Relaxed structures: LiBaOH

In LiBaOH, one Li atom in 8 was replaced by Na, Mg or Zn. All runs used one cell of 32 atoms, in which the atoms and the lattice relaxed.

LiBaOH (P4/nmm), relaxed in r2SCAN+rVV10:
{"group": "P4/nmm", "origin": 2, "cell": {"a": 3.883, "c": 7.641}, "sites": [["Ba", "2c", 0.25, 0.25, 0.681], ["H", "2a", 0.25, 0.75, 0], ["Li", "2c", 0.25, 0.25, 0.0954], ["O", "2c", 0.25, 0.25, 0.3409]]}

LiBaOH (P4/nmm), relaxed in r2SCANh:
{"group": "P4/nmm", "origin": 2, "cell": {"a": 3.895, "c": 7.663}, "sites": [["Ba", "2c", 0.25, 0.25, 0.6806], ["H", "2a", 0.25, 0.75, 0], ["Li", "2c", 0.25, 0.25, 0.0965], ["O", "2c", 0.25, 0.25, 0.3406]]}

LiBaOH (P4/nmm), relaxed in HSE06:
{"group": "P4/nmm", "origin": 2, "cell": {"a": 3.892, "c": 7.656}, "sites": [["Ba", "2c", 0.25, 0.25, 0.6805], ["H", "2a", 0.25, 0.75, 0], ["Li", "2c", 0.25, 0.25, 0.097], ["O", "2c", 0.25, 0.25, 0.3408]]}

Na substituting for Li in LiBaOH (P4/nmm), 1 in 8, relaxed in r2SCAN:
{"group": "I4mm", "cell": {"a": 7.831, "c": 15.525}, "sites": [["Ba", "2a", 0, 0, 0.3431], ["Ba", "2a", 0, 0, 0.8378], ["Ba", "4b", 0, 0.5, 0.3416], ["Ba", "8c", 0.2499, 0.2499, 0.1629], ["H", "8d", 0, 0.2462, 0.5002], ["H", "8d", 0, 0.2657, 0.9949], ["Li", "2a", 0, 0, 0.5495], ["Li", "4b", 0, 0.5, 0.0486], ["Li", "8c", 0.2456, 0.2456, 0.4511], ["Na", "2a", 0, 0, 0.0396], ["O", "2a", 0, 0, 0.181], ["O", "2a", 0, 0, 0.672], ["O", "4b", 0, 0.5, 0.1707], ["O", "8c", 0.2491, 0.2491, 0.8297]]}

Na substituting for Li in LiBaOH (P4/nmm), 1 in 8, relaxed in PBEsol:
{"group": "I4mm", "cell": {"a": 7.749, "c": 15.368}, "sites": [["Ba", "2a", 0, 0, 0.3436], ["Ba", "2a", 0, 0, 0.838], ["Ba", "4b", 0, 0.5, 0.3419], ["Ba", "8c", 0.25, 0.25, 0.163], ["H", "8d", 0, 0.2464, 0.5003], ["H", "8d", 0, 0.2668, 0.994], ["Li", "2a", 0, 0, 0.5492], ["Li", "4b", 0, 0.5, 0.0484], ["Li", "8c", 0.2457, 0.2457, 0.4515], ["Na", "2a", 0, 0, 0.0397], ["O", "2a", 0, 0, 0.1821], ["O", "2a", 0, 0, 0.6729], ["O", "4b", 0, 0.5, 0.1717], ["O", "8c", 0.2492, 0.2492, 0.8288]]}

Na substituting for Li in LiBaOH (P4/nmm), 1 in 8, relaxed in r2SCAN+rVV10:
{"group": "I4mm", "cell": {"a": 7.793, "c": 15.448}, "sites": [["Ba", "2a", 0, 0, 0.3434], ["Ba", "2a", 0, 0, 0.8381], ["Ba", "4b", 0, 0.5, 0.3416], ["Ba", "8c", 0.2499, 0.2499, 0.1625], ["H", "8d", 0, 0.2463, 0.5004], ["H", "8d", 0, 0.2658, 0.9949], ["Li", "2a", 0, 0, 0.5492], ["Li", "4b", 0, 0.5, 0.0482], ["Li", "8c", 0.2456, 0.2456, 0.4515], ["Na", "2a", 0, 0, 0.0395], ["O", "2a", 0, 0, 0.181], ["O", "2a", 0, 0, 0.672], ["O", "4b", 0, 0.5, 0.1707], ["O", "8c", 0.2492, 0.2492, 0.8296]]}

Na substituting for Li in LiBaOH (P4/nmm), 1 in 8, relaxed in r2SCANh:
{"group": "I4mm", "cell": {"a": 7.818, "c": 15.496}, "sites": [["Ba", "2a", 0, 0, 0.3432], ["Ba", "2a", 0, 0, 0.8379], ["Ba", "4b", 0, 0.5, 0.3416], ["Ba", "8c", 0.2499, 0.2499, 0.1628], ["H", "8d", 0, 0.2462, 0.5002], ["H", "8d", 0, 0.2656, 0.995], ["Li", "2a", 0, 0, 0.5497], ["Li", "4b", 0, 0.5, 0.0487], ["Li", "8c", 0.2456, 0.2456, 0.451], ["Na", "2a", 0, 0, 0.0397], ["O", "2a", 0, 0, 0.1808], ["O", "2a", 0, 0, 0.6719], ["O", "4b", 0, 0.5, 0.1706], ["O", "8c", 0.2491, 0.2491, 0.8298]]}

Na substituting for Li in LiBaOH (P4/nmm), 1 in 8, relaxed in HSE06:
{"group": "I4mm", "cell": {"a": 7.815, "c": 15.491}, "sites": [["Ba", "2a", 0, 0, 0.3431], ["Ba", "2a", 0, 0, 0.8377], ["Ba", "4b", 0, 0.5, 0.3417], ["Ba", "8c", 0.25, 0.25, 0.1632], ["H", "8d", 0, 0.2461, 0.5], ["H", "8d", 0, 0.2661, 0.9947], ["Li", "2a", 0, 0, 0.5499], ["Li", "4b", 0, 0.5, 0.0491], ["Li", "8c", 0.2456, 0.2456, 0.4507], ["Na", "2a", 0, 0, 0.0398], ["O", "2a", 0, 0, 0.1812], ["O", "2a", 0, 0, 0.672], ["O", "4b", 0, 0.5, 0.1707], ["O", "8c", 0.249, 0.249, 0.8297]]}

Mg substituting for Li in LiBaOH (P4/nmm), 1 in 8, spin-polarized, relaxed in r2SCAN:
{"group": "I4mm", "cell": {"a": 7.817, "c": 15.671}, "sites": [["Ba", "2a", 0, 0, 0.3355], ["Ba", "2a", 0, 0, 0.8337], ["Ba", "4b", 0, 0.5, 0.3371], ["Ba", "8c", 0.2466, 0.2466, 0.665], ["H", "8d", 0, 0.2397, 0.0021], ["H", "8d", 0, 0.2548, 0.4994], ["Li", "2a", 0, 0, 0.5478], ["Li", "4b", 0, 0.5, 0.0507], ["Li", "8c", 0.2454, 0.2454, 0.4505], ["Mg", "2a", 0, 0, 0.0422], ["O", "2a", 0, 0, 0.1647], ["O", "2a", 0, 0, 0.6678], ["O", "4b", 0, 0.5, 0.1696], ["O", "8c", 0.2499, 0.2499, 0.8314]]}

Mg substituting for Li in LiBaOH (P4/nmm), 1 in 8, spin-polarized, relaxed in PBEsol:
{"group": "I4mm", "cell": {"a": 7.733, "c": 15.501}, "sites": [["Ba", "2a", 0, 0, 0.336], ["Ba", "2a", 0, 0, 0.8341], ["Ba", "4b", 0, 0.5, 0.3375], ["Ba", "8c", 0.2465, 0.2465, 0.6646], ["H", "8d", 0, 0.2427, 0.0014], ["H", "8d", 0, 0.254, 0.4997], ["Li", "2a", 0, 0, 0.5474], ["Li", "4b", 0, 0.5, 0.0503], ["Li", "8c", 0.2455, 0.2455, 0.4509], ["Mg", "2a", 0, 0, 0.0422], ["O", "2a", 0, 0, 0.1663], ["O", "2a", 0, 0, 0.6688], ["O", "4b", 0, 0.5, 0.1705], ["O", "8c", 0.2499, 0.2499, 0.8306]]}

Mg substituting for Li in LiBaOH (P4/nmm), 1 in 8, spin-polarized, relaxed in r2SCAN+rVV10:
{"group": "I4mm", "cell": {"a": 7.781, "c": 15.588}, "sites": [["Ba", "2a", 0, 0, 0.3357], ["Ba", "2a", 0, 0, 0.8337], ["Ba", "4b", 0, 0.5, 0.3374], ["Ba", "8c", 0.2466, 0.2466, 0.6648], ["H", "8d", 0, 0.2405, 0.0018], ["H", "8d", 0, 0.2545, 0.4995], ["Li", "2a", 0, 0, 0.5474], ["Li", "4b", 0, 0.5, 0.0503], ["Li", "8c", 0.2454, 0.2454, 0.451], ["Mg", "2a", 0, 0, 0.0419], ["O", "2a", 0, 0, 0.1648], ["O", "2a", 0, 0, 0.6678], ["O", "4b", 0, 0.5, 0.1696], ["O", "8c", 0.2499, 0.2499, 0.8315]]}

Zn substituting for Li in LiBaOH (P4/nmm), 1 in 8, spin-polarized, relaxed in r2SCAN:
{"group": "I4mm", "cell": {"a": 7.835, "c": 15.427}, "sites": [["Ba", "2a", 0, 0, 0.3392], ["Ba", "2a", 0, 0, 0.8363], ["Ba", "4b", 0, 0.5, 0.3399], ["Ba", "8c", 0.2478, 0.2478, 0.6601], ["H", "8d", 0, 0.2496, 0.499], ["H", "8d", 0, 0.2509, 0.0057], ["Li", "2a", 0, 0, 0.5461], ["Li", "4b", 0, 0.5, 0.0496], ["Li", "8c", 0.2484, 0.2484, 0.4514], ["O", "2a", 0, 0, 0.1669], ["O", "2a", 0, 0, 0.6673], ["O", "4b", 0, 0.5, 0.1713], ["O", "8c", 0.2497, 0.2497, 0.3296], ["Zn", "2a", 0, 0, 0.0395]]}

Zn substituting for Li in LiBaOH (P4/nmm), 1 in 8, spin-polarized, relaxed in PBEsol:
{"group": "I4mm", "cell": {"a": 7.753, "c": 15.263}, "sites": [["Ba", "2a", 0, 0, 0.3394], ["Ba", "2a", 0, 0, 0.8376], ["Ba", "4b", 0, 0.5, 0.3396], ["Ba", "8c", 0.2478, 0.2478, 0.6599], ["H", "8d", 0, 0.2464, 0.0049], ["H", "8d", 0, 0.2506, 0.4994], ["Li", "2a", 0, 0, 0.5463], ["Li", "4b", 0, 0.5, 0.0488], ["Li", "8c", 0.2482, 0.2482, 0.4516], ["O", "2a", 0, 0, 0.1696], ["O", "2a", 0, 0, 0.669], ["O", "4b", 0, 0.5, 0.1715], ["O", "8c", 0.2499, 0.2499, 0.3287], ["Zn", "2a", 0, 0, 0.0404]]}

Zn substituting for Li in LiBaOH (P4/nmm), 1 in 8, spin-polarized, relaxed in r2SCAN+rVV10:
{"group": "I4mm", "cell": {"a": 7.798, "c": 15.356}, "sites": [["Ba", "2a", 0, 0, 0.3394], ["Ba", "2a", 0, 0, 0.8364], ["Ba", "4b", 0, 0.5, 0.3403], ["Ba", "8c", 0.2478, 0.2478, 0.6599], ["H", "8d", 0, 0.2497, 0.4991], ["H", "8d", 0, 0.251, 0.0054], ["Li", "2a", 0, 0, 0.5457], ["Li", "4b", 0, 0.5, 0.0492], ["Li", "8c", 0.2486, 0.2486, 0.4517], ["O", "2a", 0, 0, 0.1672], ["O", "2a", 0, 0, 0.6672], ["O", "4b", 0, 0.5, 0.1713], ["O", "8c", 0.2498, 0.2498, 0.3296], ["Zn", "2a", 0, 0, 0.0394]]}
